Relaxed structures: Zn4S3Se

In Zn4S3Se, one Zn atom in 16 (site 3 of 4) was replaced by Cu or Hg. All runs used one cell of 32 atoms, in which the atoms and the lattice relaxed.

Cu substituting for Zn (site 3 of 4) in Zn4S3Se (R3m), 1 in 16, spin-polarized, relaxed in r2SCAN:
{"group": "R3m", "cell": {"a": 7.685, "c": 37.911}, "sites": [["Cu", "3a", 0, 0, 0.4963], ["S", "3a", 0, 0, 0.0614], ["S", "3a", 0, 0, 0.5572], ["S", "3a", 0, 0, 0.8096], ["S", "9b", 0.0002, 0.5001, 0.0614], ["S", "9b", 0.0002, 0.5001, 0.5577], ["S", "9b", 0.169, 0.338, 0.1431], ["Se", "3a", 0, 0, 0.3089], ["Se", "9b", 0.1668, 0.3336, 0.6422], ["Zn", "3a", 0, 0, 0.0004], ["Zn", "3a", 0, 0, 0.2439], ["Zn", "3a", 0, 0, 0.7482], ["Zn", "9b", 0, 0.5, 0.7487], ["Zn", "9b", 0.0029, 0.5014, 0.2438], ["Zn", "9b", 0.1667, 0.3335, 0.3336], ["Zn", "9b", 0.1677, 0.3354, 0.8292]]}

Cu substituting for Zn (site 3 of 4) in Zn4S3Se (R3m), 1 in 16, spin-polarized, relaxed in PBEsol:
{"group": "R3m", "cell": {"a": 7.634, "c": 37.672}, "sites": [["Cu", "3a", 0, 0, 0.4961], ["S", "3a", 0, 0, 0.0616], ["S", "3a", 0, 0, 0.5567], ["S", "3a", 0, 0, 0.8097], ["S", "9b", 0.0003, 0.5001, 0.5576], ["S", "9b", 0.0003, 0.5002, 0.0615], ["S", "9b", 0.1698, 0.3396, 0.1434], ["Se", "3a", 0, 0, 0.3087], ["Se", "9b", 0.1667, 0.3335, 0.642], ["Zn", "3a", 0, 0, 0.0006], ["Zn", "3a", 0, 0, 0.2437], ["Zn", "3a", 0, 0, 0.7483], ["Zn", "9b", 0.0001, 0.5001, 0.749], ["Zn", "9b", 0.0035, 0.5018, 0.2435], ["Zn", "9b", 0.1667, 0.3335, 0.3339], ["Zn", "9b", 0.1683, 0.3365, 0.829]]}

Cu substituting for Zn (site 3 of 4) in Zn4S3Se (R3m), 1 in 16, spin-polarized, relaxed in r2SCAN+rVV10:
{"group": "R3m", "cell": {"a": 7.653, "c": 37.76}, "sites": [["Cu", "3a", 0, 0, 0.5037], ["S", "3a", 0, 0, 0.1903], ["S", "3a", 0, 0, 0.4429], ["S", "3a", 0, 0, 0.9385], ["S", "9b", 0.0049, 0.5025, 0.1902], ["S", "9b", 0.1668, 0.3336, 0.2719], ["S", "9b", 0.1668, 0.3336, 0.7756], ["Se", "3a", 0, 0, 0.6912], ["Se", "9b", 0.0003, 0.5001, 0.6912], ["Zn", "3a", 0, 0, 0.2518], ["Zn", "3a", 0, 0, 0.7561], ["Zn", "3a", 0, 0, 0.9995], ["Zn", "9b", 0.0001, 0.5001, 0.9997], ["Zn", "9b", 0.0022, 0.5011, 0.5042], ["Zn", "9b", 0.1667, 0.3334, 0.5846], ["Zn", "9b", 0.1681, 0.3362, 0.0895]]}

Hg substituting for Zn (site 3 of 4) in Zn4S3Se (R3m), 1 in 16, relaxed in r2SCAN:
{"group": "R3m", "cell": {"a": 7.766, "c": 38.049}, "sites": [["Hg", "3a", 0, 0, 0.4965], ["S", "3a", 0, 0, 0.0602], ["S", "3a", 0, 0, 0.5629], ["S", "3a", 0, 0, 0.8097], ["S", "9b", 0.0005, 0.5002, 0.558], ["S", "9b", 0.0199, 0.5099, 0.8079], ["S", "9b", 0.1667, 0.3334, 0.3946], ["Se", "3a", 0, 0, 0.3091], ["Se", "9b", 0.167, 0.334, 0.6431], ["Zn", "3a", 0, 0, 0.2443], ["Zn", "3a", 0, 0, 0.7478], ["Zn", "3a", 0, 0, 0.9996], ["Zn", "9b", 0.0005, 0.5002, 0.9999], ["Zn", "9b", 0.0013, 0.5006, 0.4963], ["Zn", "9b", 0.0023, 0.5012, 0.7467], ["Zn", "9b", 0.1685, 0.337, 0.5787]]}

Hg substituting for Zn (site 3 of 4) in Zn4S3Se (R3m), 1 in 16, relaxed in PBEsol:
{"group": "R3m", "cell": {"a": 7.719, "c": 37.818}, "sites": [["Hg", "3a", 0, 0, 0.9965], ["S", "3a", 0, 0, 0.0628], ["S", "3a", 0, 0, 0.3097], ["S", "3a", 0, 0, 0.5603], ["S", "9b", 0.0004, 0.5002, 0.058], ["S", "9b", 0.0195, 0.5097, 0.3079], ["S", "9b", 0.1667, 0.3334, 0.8947], ["Se", "3a", 0, 0, 0.809], ["Se", "9b", 0.1669, 0.3339, 0.143], ["Zn", "3a", 0, 0, 0.2478], ["Zn", "3a", 0, 0, 0.4997], ["Zn", "3a", 0, 0, 0.7442], ["Zn", "9b", 0.0005, 0.5002, 0.5], ["Zn", "9b", 0.0014, 0.5007, 0.9963], ["Zn", "9b", 0.0021, 0.5011, 0.2467], ["Zn", "9b", 0.1686, 0.3371, 0.0786]]}

Hg substituting for Zn (site 3 of 4) in Zn4S3Se (R3m), 1 in 16, relaxed in r2SCAN+rVV10:
{"group": "R3m", "cell": {"a": 7.734, "c": 37.892}, "sites": [["Hg", "3a", 0, 0, 0.4965], ["S", "3a", 0, 0, 0.0602], ["S", "3a", 0, 0, 0.563], ["S", "3a", 0, 0, 0.8097], ["S", "9b", 0.0004, 0.5002, 0.558], ["S", "9b", 0.02, 0.51, 0.8079], ["S", "9b", 0.1667, 0.3334, 0.3946], ["Se", "3a", 0, 0, 0.309], ["Se", "9b", 0.167, 0.3339, 0.643], ["Zn", "3a", 0, 0, 0.2443], ["Zn", "3a", 0, 0, 0.7478], ["Zn", "3a", 0, 0, 0.9996], ["Zn", "9b", 0.0005, 0.5002, 0.9999], ["Zn", "9b", 0.0015, 0.5007, 0.4963], ["Zn", "9b", 0.0022, 0.5011, 0.7467], ["Zn", "9b", 0.1686, 0.3372, 0.5786]]}
